Relaxed structures: HfTiS2Se2

Sheets with different numbers of (100) layers were taken from layered HfTiS2Se2, stacked as in the bulk. Indices refer to the conventional cell of the ordered crystal (P2/m). Each sheet stands free in vacuum, and its atoms and in-plane lattice relaxed.

HfTiS2Se2 (P2/m), relaxed in PBE+D3(BJ):
{"group": "P2/m", "cell": {"a": 5.852, "b": 3.537, "c": 6.138, "beta": 90.79}, "sites": [["Hf", "1a", 0, 0, 0], ["S", "2m", 0.237, 0, 0.6603], ["Se", "2n", 0.279, 0.5, 0.1813], ["Ti", "1f", 0, 0.5, 0.5]]}

A sheet of HfTiS2Se2 (P2/m), 1 layer, relaxed in PBE+D3(BJ):
6
Lattice="3.5472 0 0 0 6.1611 0 0 0 16.2645" pbc="T T F"
Se 1.774 1.09 6.494
S 0 4.052 6.751
Hf 0 0 8.132
Ti 1.774 3.081 8.132
S 0 2.109 9.513
Se 1.774 5.071 9.771

A sheet of HfTiS2Se2 (P2/m), 2 layers, relaxed in PBE+D3(BJ):
12
Lattice="3.5407 0 0 0 6.148 0 0 0 22.1149" pbc="T T F"
Se 1.77 1.087 6.472
S 0 4.031 6.736
Ti 1.77 3.074 8.129
Hf 0 6.144 8.107
S 0 2.095 9.506
Se 1.77 5.057 9.746
Se 1.77 1.172 12.369
S 0 4.134 12.609
Hf 0 0.084 14.008
Ti 1.77 3.155 13.986
S 0 2.198 15.379
Se 1.77 5.141 15.643
